CoRu (P63/mmc)

This crystal was built from CoCu (P63/mmc; itself made from Cu by substitution) by replacing Cu by Ru.

The geometry is from r2SCAN (VASP, 500 eV cutoff) under symmetry constraints. Single-point runs followed with LDA (GPAW). Values from PBEsol (VASP) and the machine-learned potential MACE-MPA-0 follow a separate relaxation.

Computing times, on virtual CPUs of a shared Intel Xeon server
Method | k-points | One run
r2SCAN (VASP) | 17×17×5 | not given
r2SCAN (GPAW) | 17×17×5 | 4.2 min on 8 CPUs
PBEsol (VASP) | 17×17×5 | not given
LDA (GPAW) | 17×17×5 | 4 min on 6 CPUs
rSCAN (VASP) | 17×17×5 | not given
MACE-MPA-0 | n/a | under 1 s on 1 CPU
One run is the wall time to compute the 4-atom cell from scratch, at fixed geometry with those k-points, plus any analysis of its bands, orbitals and charges, which differs between methods.

r2SCAN tends to overstate a metal's moments. The density of states is a broadened average over interpolated bands, and can be 20% or more from the value at the Fermi level itself. Bulk CoRu was computed with parallel spins. At its relaxed geometry under PBEsol, the lower of two antiparallel starts ends within 15 meV per magnetic atom, so the true order is left open. That test may not hold for r2SCAN, which finds much larger moments.

data_CoRu
_symmetry_space_group_name_H-M 'P63/mmc'
_symmetry_Int_Tables_number 194
_cell_length_a 2.628
_cell_length_b 2.628
_cell_length_c 8.328
_cell_angle_alpha 90
_cell_angle_beta 90
_cell_angle_gamma 120
loop_
_atom_site_label
_atom_site_fract_x
_atom_site_fract_y
_atom_site_fract_z
Co1 0 0 0
Ru1 0.3333 0.6667 0.25

Property | r2SCAN | PBEsol | MACE-MPA-0 | LDA
Formation energy (eV/atom) | 0.221 | 0.187 | 0.178 | n/a
Spin moment per atom (μB) | 1.12 | 0.60 | n/a | 0.57
Volume per atom (Å³) | 12.46 | 11.96 | 12.52 | n/a
Bulk modulus (GPa) | n/a | n/a | 250 | n/a
Density of states at E_F (states/eV per atom) | 1.17 | 1.36 | n/a | 1.48
Shear modulus (GPa) | n/a | n/a | 128 | n/a

It has no band gap in r2SCAN, and the states at the Fermi level are mainly Ru d and Co d.

At 0 K, PBEsol finds no imaginary vibration at the zone centre. In r2SCAN it is unstable against its elements.